Relaxed structures: In5Ga2P6As

The amount of Cd in In5Ga2P6As was varied, by putting it in place of one In atom (site 1 of 5) in cells of 28 and 14 atoms. In each cell the atoms and the lattice relaxed.

In5Ga2P6As (Cm), relaxed in PBEsol:
{"group": "Cm", "cell": {"a": 13.518, "b": 4.088, "c": 12.305, "beta": 95.84}, "sites": [["As", "2a", 0.1842, 0, 0.9502], ["Ga", "2a", 0.2159, 0.5, 0.8472], ["Ga", "2a", 0.4258, 0, 0.7172], ["In", "2a", 0.0727, 0.5, 0.2859], ["In", "2a", 0.1405, 0, 0.581], ["In", "2a", 0.2886, 0, 0.142], ["In", "2a", 0.3579, 0.5, 0.4367], ["In", "2a", 0.4968, 0.5, 0.9891], ["P", "2a", 0.0377, 0, 0.3968], ["P", "2a", 0.0985, 0.5, 0.69], ["P", "2a", 0.2538, 0.5, 0.2532], ["P", "2a", 0.3241, 0, 0.5492], ["P", "2a", 0.3854, 0.5, 0.8085], ["P", "2a", 0.4681, 0, 0.103]]}

In5Ga2P6As (Cm), relaxed in HSE06:
{"group": "Cm", "cell": {"a": 13.578, "b": 4.104, "c": 12.358, "beta": 95.86}, "sites": [["As", "2a", 0.184, 0, 0.9507], ["Ga", "2a", 0.2157, 0.5, 0.8475], ["Ga", "2a", 0.4257, 0, 0.7169], ["In", "2a", 0.0728, 0.5, 0.286], ["In", "2a", 0.1407, 0, 0.5806], ["In", "2a", 0.2885, 0, 0.1421], ["In", "2a", 0.358, 0.5, 0.4364], ["In", "2a", 0.4968, 0.5, 0.9897], ["P", "2a", 0.0377, 0, 0.3966], ["P", "2a", 0.0989, 0.5, 0.6895], ["P", "2a", 0.2536, 0.5, 0.253], ["P", "2a", 0.3241, 0, 0.5486], ["P", "2a", 0.3856, 0.5, 0.8091], ["P", "2a", 0.4679, 0, 0.1033]]}

Cd substituting for In (site 1 of 5) in In5Ga2P6As (Cm), 10% Cd, relaxed in r2SCAN:
28
Lattice="6.7745 2.0405 -0.024 0.0003 8.161 0.0005 -1.2755 -4.0798 12.3588" pbc="T T T"
In 0.027 4.082 0.114
Cd 0.042 0.002 0.162
As 4.217 2.04 0.604
As 4.207 6.127 0.602
Ga 3.641 4.069 1.859
Ga 3.628 8.181 1.876
P 1.302 -0.003 2.374
P 1.296 4.086 2.357
Ga 0.652 2.027 3.488
Ga 0.655 6.137 3.498
P 5.044 4.085 3.793
P 5.049 8.159 3.799
In 4.332 2.042 5.142
In 4.338 6.122 5.158
P 1.809 2.048 5.566
P 1.812 6.109 5.574
In 1.218 0 6.958
In 1.211 4.077 6.98
P 5.497 2.042 7.402
P 5.492 6.116 7.429
In 4.905 0.011 8.806
In 4.892 4.067 8.815
P 2.401 -0.005 9.216
P 2.389 4.082 9.237
In 1.762 -2.032 10.622
In 1.754 2.03 10.601
P -0.722 -2.049 11.075
P -0.719 2.051 11.075

Cd substituting for In (site 1 of 5) in In5Ga2P6As (Cm), 10% Cd, relaxed in PBEsol:
28
Lattice="6.7451 2.0325 -0.0237 0.0009 8.1269 0.0004 -1.2699 -4.0629 12.2971" pbc="T T T"
In 0.032 4.065 0.108
Cd 0.046 0.002 0.16
As 4.214 2.032 0.595
As 4.192 6.103 0.596
Ga 3.622 4.051 1.849
Ga 3.609 8.149 1.866
P 1.287 4.069 2.344
P 1.289 -0.003 2.353
Ga 0.646 2.019 3.468
Ga 0.649 6.111 3.477
P 5.02 4.068 3.776
P 5.024 8.125 3.781
In 4.313 2.033 5.119
In 4.318 6.096 5.135
P 1.802 2.04 5.538
P 1.804 6.083 5.546
In 1.214 0 6.923
In 1.207 4.06 6.946
P 5.475 2.034 7.369
P 5.47 6.09 7.394
In 4.886 0.011 8.766
In 4.873 4.05 8.774
P 2.391 -0.005 9.17
P 2.38 4.066 9.191
In 1.745 2.021 10.545
In 1.753 -2.022 10.568
P -0.72 -2.051 11.027
P -0.717 2.053 11.027

Cd substituting for In (site 1 of 5) in In5Ga2P6As (Cm), 10% Cd, relaxed in HSE06:
28
Lattice="6.7858 2.0383 -0.0119 -0.0052 8.1704 -0.0068 -1.2499 -4.0947 12.338" pbc="T T T"
In 0.03 4.085 0.103
Cd 0.046 0 0.158
As 4.227 2.037 0.598
As 4.22 6.13 0.595
Ga 3.653 4.07 1.858
Ga 3.642 8.186 1.877
P 1.298 4.086 2.344
P 1.314 -0.007 2.369
Ga 0.659 2.028 3.484
Ga 0.661 6.141 3.491
P 5.054 4.082 3.8
P 5.06 8.161 3.805
In 4.346 2.039 5.147
In 4.351 6.123 5.159
P 1.822 2.045 5.564
P 1.825 6.111 5.569
In 1.229 -0.004 6.952
In 1.223 4.078 6.971
P 5.519 2.035 7.401
P 5.515 6.113 7.423
In 4.924 0.002 8.8
In 4.913 4.064 8.807
P 2.421 -0.017 9.203
P 2.41 4.076 9.22
In 1.781 -2.045 10.606
In 1.778 2.022 10.581
P -0.702 -2.061 11.046
P -0.694 2.037 11.046

Cd substituting for In (site 1 of 5) in In5Ga2P6As (Cm), 20% Cd, relaxed in r2SCAN:
14
Lattice="0 -4.0704 0 -6.7734 2.0352 0.0196 1.2669 0 -12.3715" pbc="T T T"
Cd -5.471 -2.035 -12.194
As -1.3 0 -11.741
Ga -1.882 -2.035 -10.481
P -4.207 -2.035 -9.975
Ga -4.846 0 -8.856
P -0.455 -2.035 -8.556
In -1.17 0 -7.206
P -3.691 0 -6.773
In -4.283 -2.035 -5.37
P -0.009 0 -4.941
In -0.592 -2.035 -3.534
P -3.101 -2.035 -3.112
In -3.747 0 -1.717
P -6.228 0 -1.278

Cd substituting for In (site 1 of 5) in In5Ga2P6As (Cm), 20% Cd, relaxed in PBEsol:
14
Lattice="0 -4.0536 0 -6.741 2.0268 0.0175 1.2572 0 -12.3009" pbc="T T T"
Cd -5.441 -2.027 -12.133
As -1.279 0 -11.681
Ga -1.878 -2.027 -10.425
P -4.197 -2.027 -9.932
Ga -4.829 0 -8.814
P -0.457 -2.027 -8.507
In -1.169 0 -7.162
P -3.677 0 -6.737
In -4.264 -2.027 -5.34
P -0.011 0 -4.908
In -0.588 -2.027 -3.506
P -3.089 -2.027 -3.094
In -3.733 0 -1.708
P -6.203 0 -1.256

Cd substituting for In (site 1 of 5) in In5Ga2P6As (Cm), 20% Cd, relaxed in HSE06:
14
Lattice="0 -4.0732 0 -6.7787 2.0366 0.0203 1.2692 0 -12.3776" pbc="T T T"
Cd -5.478 -2.037 -12.194
As -1.304 0 -11.751
Ga -1.883 -2.037 -10.485
P -4.215 -2.037 -9.974
Ga -4.852 0 -8.852
P -0.462 -2.037 -8.548
In -1.174 0 -7.206
P -3.692 0 -6.763
In -4.285 -2.037 -5.372
P -0.005 0 -4.943
In -0.594 -2.037 -3.549
P -3.1 -2.037 -3.115
In -3.737 0 -1.726
P -6.222 0 -1.296
